Relaxed structures: Co9S8

In Co9S8, one Co atom in 18 (6-fold site) was replaced by Ni, Cu or Ga. All runs used one cell of 34 atoms, in which the atoms and the lattice relaxed.

Co9S8 (I4/mmm), relaxed in r2SCAN (VASP):
{"group": "I4/mmm", "cell": {"a": 6.872, "c": 9.717}, "sites": [["Co", "2b", 0, 0, 0.5], ["Co", "16n", 0, 0.2529, 0.1264], ["S", "4d", 0, 0.5, 0.25], ["S", "4e", 0, 0, 0.2612], ["S", "8h", 0.2388, 0.2388, 0.5]]}

Ni substituting for Co (6-fold site) in Co9S8 (I4/mmm), 1 in 18, relaxed in r2SCAN (VASP):
{"group": "P4/mmm", "cell": {"a": 6.897, "c": 9.748}, "sites": [["Co", "1c", 0.5, 0.5, 0], ["Co", "8s", 0, 0.2531, 0.126], ["Co", "8t", 0.2469, 0.5, 0.3726], ["Ni", "1b", 0, 0, 0.5], ["S", "2g", 0, 0, 0.257], ["S", "2h", 0.5, 0.5, 0.2387], ["S", "4i", 0, 0.5, 0.249], ["S", "4j", 0.2608, 0.2608, 0], ["S", "4k", 0.2428, 0.2428, 0.5]]}

Ni substituting for Co (6-fold site) in Co9S8 (I4/mmm), 1 in 18, relaxed in PBEsol (VASP):
{"group": "P4/mmm", "cell": {"a": 6.847, "c": 9.673}, "sites": [["Co", "1c", 0.5, 0.5, 0], ["Co", "8s", 0, 0.253, 0.126], ["Co", "8t", 0.247, 0.5, 0.3727], ["Ni", "1b", 0, 0, 0.5], ["S", "2g", 0, 0, 0.2586], ["S", "2h", 0.5, 0.5, 0.2372], ["S", "4i", 0, 0.5, 0.249], ["S", "4j", 0.2623, 0.2623, 0], ["S", "4k", 0.2414, 0.2414, 0.5]]}

Cu substituting for Co (6-fold site) in Co9S8 (I4/mmm), 1 in 18, relaxed in r2SCAN (VASP):
{"group": "P4/mmm", "cell": {"a": 6.937, "c": 9.794}, "sites": [["Co", "1c", 0.5, 0.5, 0], ["Co", "8s", 0, 0.2541, 0.1254], ["Co", "8t", 0.247, 0.5, 0.3714], ["Cu", "1b", 0, 0, 0.5], ["S", "2g", 0, 0, 0.2524], ["S", "2h", 0.5, 0.5, 0.2385], ["S", "4i", 0, 0.5, 0.249], ["S", "4j", 0.2604, 0.2604, 0], ["S", "4k", 0.2478, 0.2478, 0.5]]}

Cu substituting for Co (6-fold site) in Co9S8 (I4/mmm), 1 in 18, relaxed in PBEsol (VASP):
{"group": "P4/mmm", "cell": {"a": 6.879, "c": 9.723}, "sites": [["Co", "1c", 0.5, 0.5, 0], ["Co", "8s", 0, 0.2539, 0.1253], ["Co", "8t", 0.2472, 0.5, 0.3716], ["Cu", "1b", 0, 0, 0.5], ["S", "2g", 0, 0, 0.2538], ["S", "2h", 0.5, 0.5, 0.237], ["S", "4i", 0, 0.5, 0.2488], ["S", "4j", 0.2621, 0.2621, 0], ["S", "4k", 0.246, 0.246, 0.5]]}

Ga substituting for Co (6-fold site) in Co9S8 (I4/mmm), 1 in 18, relaxed in r2SCAN (VASP):
{"group": "P4/mmm", "cell": {"a": 6.964, "c": 9.848}, "sites": [["Co", "1c", 0.5, 0.5, 0], ["Co", "8s", 0, 0.2549, 0.1245], ["Co", "8t", 0.2474, 0.5, 0.3704], ["Ga", "1b", 0, 0, 0.5], ["S", "2g", 0, 0, 0.2484], ["S", "2h", 0.5, 0.5, 0.2388], ["S", "4i", 0, 0.5, 0.2489], ["S", "4j", 0.2601, 0.2601, 0], ["S", "4k", 0.251, 0.251, 0.5]]}

Ga substituting for Co (6-fold site) in Co9S8 (I4/mmm), 1 in 18, relaxed in PBEsol (VASP):
{"group": "P4/mmm", "cell": {"a": 6.919, "c": 9.776}, "sites": [["Co", "1c", 0.5, 0.5, 0], ["Co", "8s", 0, 0.2549, 0.1243], ["Co", "8t", 0.2478, 0.5, 0.3703], ["Ga", "1b", 0, 0, 0.5], ["S", "2g", 0, 0, 0.2487], ["S", "2h", 0.5, 0.5, 0.2369], ["S", "4i", 0, 0.5, 0.2489], ["S", "4j", 0.2617, 0.2617, 0], ["S", "4k", 0.2507, 0.2507, 0.5]]}
